Relaxed structures: Y3Pd4Ga4

One point defect at a time was put into Y3Pd4Ga4: Ga-on-Pd antisite (9-fold site); Pd vacancy (6-fold site). The perfect cell has 33 atoms. Its lattice was held, and the atoms relaxed.

A neutral Ga-on-Pd antisite (9-fold site) in Y3Pd4Ga4 (C2/m), 33-atom cell, relaxed in r2SCAN:
33
Lattice="-2.0791 3.5243 7.1002 2.0791 -3.5243 7.1002 8.3162 7.0486 0" pbc="T T T"
Y 4.094 3.532 1.81
Ga 6.204 5.68 2.431
Ga 2.054 1.385 2.47
Pd 8.324 6.998 3.031
Pd 6.231 3.563 4.013
Pd 2.075 3.556 4.081
Ga 0.024 2.122 4.635
Ga 4.159 2.166 4.636
Ga 4.161 4.936 4.667
Ga 8.337 4.872 4.676
Y 2.086 -0.003 5.284
Y 6.287 7.06 5.295
Pd 4.137 -1.405 7.1
Pd 0.083 1.393 7.1
Pd 4.098 1.401 7.1
Y -1.985 3.504 7.1
Y 2.112 3.538 7.1
Y 6.137 3.532 7.1
Pd 8.358 5.625 7.1
Pd 4.138 5.713 7.1
Ga 4.146 8.312 7.1
Y 2.086 -0.003 8.916
Y 6.287 7.06 8.906
Ga 4.161 4.936 9.533
Ga 8.337 4.872 9.524
Ga 0.024 2.122 9.565
Ga 4.159 2.166 9.564
Pd 2.075 3.556 10.119
Pd 6.231 3.563 10.187
Pd 8.324 6.998 11.17
Ga 2.054 1.385 11.73
Ga 6.204 5.68 11.769
Y 4.094 3.532 12.39

A neutral Ga-on-Pd antisite (9-fold site) in Y3Pd4Ga4 (C2/m), 33-atom cell, relaxed in PBEsol:
33
Lattice="-2.0621 3.5002 7.0407 2.0621 -3.5002 7.0407 8.2486 7.0006 0" pbc="T T T"
Y 4.057 3.506 1.788
Ga 6.157 5.624 2.42
Ga 2.035 1.386 2.452
Pd 8.256 6.948 3.007
Pd 2.058 3.535 4.046
Pd 6.18 3.532 3.986
Ga 0.026 2.098 4.593
Ga 4.123 2.145 4.6
Ga 8.268 4.846 4.631
Ga 4.129 4.917 4.623
Y 2.069 -0.003 5.253
Y 6.242 7.012 5.262
Pd 4.106 -1.387 7.041
Pd 0.077 1.372 7.041
Pd 4.069 1.385 7.041
Y -1.957 3.484 7.041
Y 2.087 3.516 7.041
Y 6.081 3.515 7.041
Pd 8.29 5.588 7.041
Pd 4.104 5.682 7.041
Ga 4.111 8.26 7.041
Y 2.069 -0.003 8.828
Y 6.242 7.012 8.82
Ga 8.268 4.846 9.45
Ga 0.026 2.098 9.489
Ga 4.123 2.145 9.481
Ga 4.129 4.917 9.459
Pd 2.058 3.535 10.035
Pd 6.18 3.532 10.095
Pd 8.256 6.948 11.074
Ga 2.035 1.386 11.63
Ga 6.157 5.624 11.662
Y 4.057 3.506 12.294

A neutral Pd vacancy (6-fold site) in Y3Pd4Ga4 (C2/m), 33-atom cell, relaxed in r2SCAN:
32
Lattice="-2.0791 3.5243 7.1002 2.0791 -3.5243 7.1002 8.3162 7.0486 0" pbc="T T T"
Y 0 0 0.041
Y 4.158 3.524 1.781
Ga 1.959 1.374 2.504
Ga 6.357 5.675 2.504
Pd 2.076 3.532 4.058
Pd 6.24 3.517 4.058
Ga -0.006 2.149 4.606
Ga 4.162 2.13 4.61
Ga 4.154 4.919 4.61
Ga 8.322 4.9 4.606
Y 2.052 0.002 5.275
Y 6.265 7.047 5.275
Pd -0.043 1.407 7.106
Pd 4.159 1.416 7.073
Y 2.047 3.547 7.088
Y 6.269 3.502 7.088
Pd 4.157 5.632 7.073
Pd 8.359 5.642 7.106
Pd 4.113 -1.393 7.158
Pd 4.203 8.442 7.158
Y 2.07 0.125 8.91
Y 6.247 6.924 8.91
Ga 4.2 2.175 9.525
Ga 4.116 4.873 9.525
Ga -0.18 2.182 9.577
Ga 8.496 4.867 9.577
Pd 2.019 3.468 10.115
Pd 6.297 3.58 10.115
Pd 0 0 11.175
Ga 2.077 1.381 11.807
Ga 6.239 5.668 11.807
Y 4.158 3.524 12.359

A neutral Pd vacancy (6-fold site) in Y3Pd4Ga4 (C2/m), 33-atom cell, relaxed in PBEsol:
32
Lattice="-2.0621 3.5002 7.0407 2.0621 -3.5002 7.0407 8.2486 7.0006 0" pbc="T T T"
Y 0 0 0.013
Y 4.124 3.5 1.761
Ga 1.916 1.369 2.482
Ga 6.332 5.632 2.482
Pd 2.057 3.501 4.025
Pd 6.192 3.5 4.025
Ga -0.009 2.11 4.558
Ga 4.132 2.109 4.576
Ga 4.117 4.892 4.576
Ga 8.258 4.891 4.558
Y 2.046 0.008 5.248
Y 6.203 6.992 5.248
Pd -0.048 1.392 7.043
Pd 4.128 1.406 7.025
Y 2.025 3.525 7.031
Y 6.224 3.476 7.031
Pd 4.12 5.595 7.025
Pd 8.296 5.609 7.043
Pd 4.078 -1.371 7.094
Pd 4.17 8.372 7.094
Y 2.043 0.137 8.819
Y 6.206 6.864 8.819
Ga -0.203 2.17 9.498
Ga 4.161 2.154 9.463
Ga 4.087 4.847 9.463
Ga 8.451 4.831 9.498
Pd 1.99 3.453 10.031
Pd 6.259 3.547 10.031
Pd 0 0 11.071
Ga 2.061 1.383 11.698
Ga 6.188 5.618 11.698
Y 4.124 3.5 12.276
